Relaxed structures: CuAlSe2

One point defect at a time was put into CuAlSe2: Al-on-Cu antisite; Se vacancy. The perfect cell has 32 atoms. Its lattice was held, and the atoms relaxed.

A neutral Al-on-Cu antisite in CuAlSe2 (I-42d), 32-atom cell, relaxed in PBE (VASP):
{"group": "I-4", "cell": {"a": 7.993, "c": 22.314}, "sites": [["Al", "2b", 0, 0, 0.5], ["Al", "4e", 0, 0, 0.2493], ["Al", "4f", 0, 0.5, 0.5027], ["Al", "8g", 0.2451, 0.2497, 0.8726], ["Cu", "2a", 0, 0, 0], ["Cu", "2c", 0, 0.5, 0.25], ["Cu", "2d", 0, 0.5, 0.75], ["Cu", "8g", 0.2461, 0.7462, 0.8749], ["Se", "8g", 0, 0.7505, 0.6881], ["Se", "8g", 0.0011, 0.2575, 0.4361], ["Se", "8g", 0.0018, 0.2483, 0.9372], ["Se", "8g", 0.0024, 0.2505, 0.1874]]}

A neutral Se vacancy in CuAlSe2 (I-42d), 32-atom cell, relaxed in PBE (VASP):
{"group": "C2", "cell": {"a": 11.304, "b": 11.304, "c": 12.507, "beta": 116.87}, "sites": [["Al", "4c", 0.1322, 0.1874, 0.0916], ["Al", "4c", 0.188, 0.6861, 0.1226], ["Al", "4c", 0.1884, 0.4445, 0.6273], ["Al", "4c", 0.1907, 0.9364, 0.6262], ["Cu", "4c", 0.0442, 0.6856, 0.3631], ["Cu", "4c", 0.067, 0.4478, 0.8685], ["Cu", "4c", 0.0696, 0.1914, 0.3805], ["Cu", "4c", 0.0781, 0.9012, 0.8432], ["Se", "2a", 0, 0.5629, 0], ["Se", "2b", 0, 0.3205, 0.5], ["Se", "2b", 0, 0.8143, 0.5], ["Se", "4c", 0.1184, 0.317, 0.2469], ["Se", "4c", 0.1221, 0.0645, 0.7462], ["Se", "4c", 0.1312, 0.8092, 0.2521], ["Se", "4c", 0.1576, 0.5737, 0.767], ["Se", "4c", 0.2414, 0.3094, 0.9963], ["Se", "4c", 0.2424, 0.5651, 0.4939]]}
